Computed properties of Ta3CrVC5 (R3m)

Ta3CrVC5 was derived from Ta3MoVC5 (R3m; itself made from TaC by substitution) by replacing Mo by Cr.

Structure relaxed by PBE in the program VASP. Also run on that structure: r2SCAN (VASP). Relaxed separately: the machine-learned potential PET-OMat-S.

Computing times, on virtual CPUs of a shared server
Method | k-points | One run
PBE (VASP) | 11×11×11 | 4.4 min on 8 CPUs
r2SCAN (VASP) | 11×11×11 | 19 min on 16 CPUs
PET-OMat-S | n/a | under 1 s on 1 CPU
One run is the wall time to compute the 10-atom cell from scratch, at fixed geometry with those k-points, plus any analysis of its bands, orbitals and charges, which differs between methods.

The density of states is a broadened average over interpolated bands, and can be 20% or more from the value at the Fermi level itself. The formation energy's elemental references include diamond-cubic C. The spins were started parallel, and another order may lie lower.

The crystal is trigonal, R3m (No. 160, hexagonal axes), with a = 3.109 Å, c = 37.065 Å. Its sites are C 3a (0, 0, 0.6974), 3a (0, 0, 0.1019), 3a (0, 0, 0.5053), 3a (0, 0, 0.9011), 3a (0, 0, 0.2944); V 3a (0, 0, 0.2040); Cr 3a (0, 0, 0.5969); Ta 3a (0, 0, 0.9953), 3a (0, 0, 0.3998), 3a (0, 0, 0.8038).

At 0 K, PET-OMat-S finds no imaginary vibration in a supercell of 40 atoms.

Property | PBE | PET-OMat-S | r2SCAN
Formation energy (eV/atom) | −0.428 | −0.410 | n/a
Spin moment per atom (μB) | 0.18 | n/a | 0.19
Volume per atom (Å³) | 10.34 | 10.32 | n/a
Bulk modulus (GPa) | n/a | 275 | n/a
Density of states at E_F (states/eV per atom) | 0.41 | n/a | 0.32

It has no band gap in PBE, and the states at the Fermi level are mainly Ta d, Cr d and V d. In Quantum ESPRESSO, PBE converged to another spin state.